Relaxed structures: Al4CO4

In Al4CO4, one O atom in 16 (site 2 of 3) was replaced by Ge or Br. All runs used one cell of 36 atoms, in which the atoms and the lattice relaxed.

Ge substituting for O (site 2 of 3) in Al4CO4 (Cmc21), 1 in 16, relaxed in r2SCAN:
36
Lattice="5.7422 0 0 0 -8.5923 0.0661 -2.8711 4.366 -9.2536" pbc="T T T"
Al 0 -0.456 -9.193
Al 2.871 3.918 -9.246
Ge 0 2.853 -8.558
Al 0 -3.282 -8.457
Al 2.871 0.88 -8.512
C 2.871 2.67 -7.672
C 0 -1.561 -7.541
O 2.871 -0.368 -7.272
Al -1.56 -1.306 -6.471
Al 1.56 -1.306 -6.471
Al -1.332 2.85 -6.469
Al 1.332 2.85 -6.469
O 2.871 -2.516 -5.989
O 0 1.762 -5.795
O -1.467 -4.774 -4.895
O 1.467 -4.774 -4.895
O -1.41 -0.507 -4.839
O 1.41 -0.507 -4.839
Al 2.871 -3.667 -4.582
Al 0 0.554 -4.465
Al 0 -5.111 -3.822
Al 2.871 -0.828 -3.779
C 2.871 -2.588 -2.96
C 0 -6.82 -2.889
O 0 -3.713 -2.761
O 2.871 0.543 -2.684
Al 1.321 -2.862 -1.877
Al 4.421 -2.862 -1.877
Al 1.549 -7.093 -1.834
Al 4.193 -7.093 -1.834
O 2.871 -5.93 -1.358
O 0 -1.656 -1.357
O 1.403 -3.856 -0.337
O 4.339 -3.856 -0.337
O 1.329 -7.841 -0.214
O 4.413 -7.841 -0.214

Ge substituting for O (site 2 of 3) in Al4CO4 (Cmc21), 1 in 16, relaxed in PBEsol:
36
Lattice="5.7627 0 0 0 -8.5973 0.0565 -2.8814 4.3582 -9.2562" pbc="T T T"
Al 0 -0.472 -9.189
Al 2.881 3.902 -9.243
Ge 0 2.793 -8.609
Al 2.881 0.883 -8.516
Al 0 -3.314 -8.444
C 2.881 2.668 -7.675
C 0 -1.579 -7.542
O 2.881 -0.374 -7.278
Al -1.564 -1.311 -6.475
Al 1.564 -1.311 -6.475
Al -1.334 2.865 -6.489
Al 1.334 2.865 -6.489
O 2.881 -2.521 -5.994
O 0 1.775 -5.803
O -1.473 -4.775 -4.91
O 1.473 -4.775 -4.91
O -1.412 -0.508 -4.842
O 1.412 -0.508 -4.842
Al 2.881 -3.674 -4.586
Al 0 0.556 -4.467
Al 0 -5.122 -3.841
Al 2.881 -0.83 -3.787
C 2.881 -2.592 -2.964
C 0 -6.828 -2.894
O 0 -3.718 -2.772
O 2.881 0.543 -2.684
Al 1.326 -2.865 -1.884
Al 4.436 -2.865 -1.884
Al 1.555 -7.102 -1.837
Al 4.208 -7.102 -1.837
O 2.881 -5.932 -1.362
O 0 -1.66 -1.363
O 1.409 -3.859 -0.337
O 4.353 -3.859 -0.337
O 1.339 -7.858 -0.21
O 4.424 -7.858 -0.21

Ge substituting for O (site 2 of 3) in Al4CO4 (Cmc21), 1 in 16, relaxed in r2SCAN+D3(BJ)-ATM:
36
Lattice="5.731 0 0 0 -8.5601 0.0664 -2.8655 4.3502 -9.2365" pbc="T T T"
Al 0 -0.45 -9.173
Al 2.865 3.913 -9.229
Al 2.865 0.879 -8.496
Ge 0 2.835 -8.549
Al 0 -3.271 -8.438
C 2.865 2.665 -7.658
C 0 -1.553 -7.526
O 2.866 -0.363 -7.254
Al -1.556 -1.304 -6.457
Al 1.556 -1.304 -6.457
Al -1.327 2.831 -6.458
Al 1.327 2.831 -6.458
O 2.865 -2.516 -5.985
O 0 1.743 -5.785
O -1.464 -4.761 -4.887
O 1.464 -4.761 -4.887
O -1.407 -0.511 -4.826
O 1.407 -0.511 -4.826
Al 2.865 -3.658 -4.574
Al 0 0.546 -4.45
Al 0 -5.094 -3.815
Al 2.866 -0.826 -3.768
C 2.865 -2.582 -2.955
C 0 -6.795 -2.882
O 0 -3.695 -2.76
O 2.865 0.542 -2.675
Al 1.318 -2.847 -1.875
Al 4.413 -2.847 -1.875
Al 1.546 -7.06 -1.829
Al 4.185 -7.06 -1.829
O 2.865 -5.895 -1.362
O 0 -1.64 -1.36
O 1.398 -3.84 -0.338
O 4.333 -3.84 -0.338
O 1.326 -7.801 -0.209
O 4.405 -7.801 -0.209

Ge substituting for O (site 2 of 3) in Al4CO4 (Cmc21), 1 in 16, relaxed in HSE06:
36
Lattice="5.6954 0 0 0 -8.6139 0.119 -2.8477 4.4332 -9.3464" pbc="T T T"
Al 0 -0.394 -9.247
Al 2.848 0.936 -8.573
Ge 0 2.923 -8.614
Al 0 -3.232 -8.545
C 2.848 2.746 -7.739
C 0 -1.513 -7.605
O 2.848 -0.302 -7.309
Al -1.544 -1.262 -6.511
Al 1.544 -1.262 -6.511
Al -1.305 2.855 -6.507
Al 1.305 2.855 -6.507
O 2.848 -2.476 -6.019
O 0 1.763 -5.806
O -1.453 -4.762 -4.906
O 1.453 -4.762 -4.906
O -1.397 -0.494 -4.866
O 1.397 -0.494 -4.866
Al 2.848 -3.639 -4.612
Al 0 0.57 -4.479
Al 0 -5.111 -3.818
Al 2.848 -0.816 -3.799
C 2.848 -2.576 -2.971
C 0 -6.81 -2.871
O 0 -3.725 -2.744
O 2.848 0.564 -2.715
Al 1.313 -2.868 -1.867
Al 4.382 -2.868 -1.867
Al 1.534 -7.091 -1.81
Al 4.161 -7.091 -1.81
O 0 -1.66 -1.35
O 2.848 -5.929 -1.325
O 1.395 -3.847 -0.315
O 4.301 -3.847 -0.315
O 1.312 -7.84 -0.203
O 4.383 -7.84 -0.203
Al 0 -0.425 -0.012

Br substituting for O (site 2 of 3) in Al4CO4 (Cmc21), 1 in 16, spin-polarized, relaxed in r2SCAN:
36
Lattice="5.7992 0 0 0 -8.6121 0.107 -2.8996 4.4194 -9.2387" pbc="T T T"
Al 2.9 3.964 -9.192
Al 0 -0.326 -9.146
Al 0 -3.038 -8.665
Al 2.9 0.966 -8.451
Br 0 3.316 -8.126
C 2.9 2.707 -7.61
C 0 -1.491 -7.534
O 2.9 -0.404 -7.319
Al -1.584 -1.312 -6.478
Al 1.584 -1.312 -6.478
Al -1.579 2.569 -6.219
Al 1.579 2.569 -6.219
O 2.9 -2.509 -5.977
O 0 1.666 -5.898
O -1.447 -4.73 -4.859
O 1.447 -4.73 -4.859
O -1.409 -0.554 -4.832
O 1.409 -0.554 -4.832
Al 2.9 -3.667 -4.573
Al 0 0.525 -4.502
Al 0 -5.061 -3.803
Al 2.9 -0.825 -3.805
C 0 -6.808 -2.918
C 2.9 -2.57 -2.924
O 0 -3.715 -2.689
O 2.9 0.563 -2.721
Al 1.548 -7.114 -1.868
Al 4.251 -7.114 -1.868
Al 1.323 -2.83 -1.863
Al 4.476 -2.83 -1.863
O 0 -1.623 -1.362
O 2.9 -5.997 -1.239
O 1.332 -7.872 -0.256
O 4.467 -7.872 -0.256
O 1.46 -3.744 -0.282
O 4.34 -3.744 -0.282

Br substituting for O (site 2 of 3) in Al4CO4 (Cmc21), 1 in 16, spin-polarized, relaxed in PBEsol:
36
Lattice="5.8206 0 0 0 -8.6151 0.1026 -2.9103 4.4161 -9.2466" pbc="T T T"
Al 0 -0.338 -9.15
Al 2.91 3.968 -9.192
Al 0 -3.067 -8.662
Al 2.91 0.969 -8.461
Br 0 3.242 -8.218
C 2.91 2.718 -7.612
C 0 -1.507 -7.538
O 2.91 -0.401 -7.323
Al -1.589 -1.313 -6.482
Al 1.589 -1.313 -6.482
Al -1.576 2.572 -6.236
Al 1.576 2.572 -6.236
O 2.91 -2.51 -5.981
O 0 1.665 -5.915
O -1.45 -4.731 -4.875
O 1.45 -4.731 -4.875
O -1.411 -0.556 -4.832
O 1.411 -0.556 -4.832
Al 2.91 -3.672 -4.575
Al 0 0.527 -4.5
Al 0 -5.065 -3.812
Al 2.91 -0.83 -3.809
C 0 -6.809 -2.923
C 2.91 -2.576 -2.926
O 0 -3.714 -2.694
O 2.91 0.561 -2.717
Al 1.555 -7.11 -1.871
Al 4.266 -7.11 -1.871
Al 1.33 -2.83 -1.862
Al 4.49 -2.83 -1.862
O 0 -1.624 -1.356
O 2.91 -5.987 -1.256
O 1.465 -3.75 -0.278
O 4.356 -3.75 -0.278
O 1.333 -7.863 -0.25
O 4.487 -7.863 -0.25

Br substituting for O (site 2 of 3) in Al4CO4 (Cmc21), 1 in 16, spin-polarized, relaxed in r2SCAN+D3(BJ)-ATM:
36
Lattice="5.7903 0 0 0 -8.5759 0.098 -2.8952 4.3918 -9.1991" pbc="T T T"
Al 0 -0.347 -9.118
Al 2.895 3.955 -9.148
Al 0 -3.077 -8.599
Al 2.895 0.959 -8.416
Br 0 3.205 -8.2
C 2.895 2.703 -7.573
C 0 -1.51 -7.503
O 2.895 -0.404 -7.283
Al -1.582 -1.318 -6.452
Al 1.582 -1.318 -6.452
Al -1.578 2.548 -6.19
Al 1.578 2.548 -6.19
O 2.895 -2.513 -5.962
O 0 1.653 -5.88
O -1.44 -4.711 -4.851
O 1.44 -4.711 -4.851
O -1.406 -0.558 -4.809
O 1.406 -0.558 -4.809
Al 2.895 -3.659 -4.556
Al 0 0.517 -4.477
Al 0 -5.038 -3.792
Al 2.895 -0.824 -3.783
C 0 -6.78 -2.912
C 2.895 -2.565 -2.912
O 0 -3.693 -2.683
O 2.895 0.556 -2.696
Al 1.55 -7.068 -1.864
Al 4.241 -7.068 -1.864
Al 1.322 -2.815 -1.854
Al 4.468 -2.815 -1.854
O 0 -1.606 -1.355
O 2.895 -5.936 -1.284
O 1.454 -3.735 -0.279
O 4.337 -3.735 -0.279
O 1.328 -7.812 -0.248
O 4.462 -7.812 -0.248
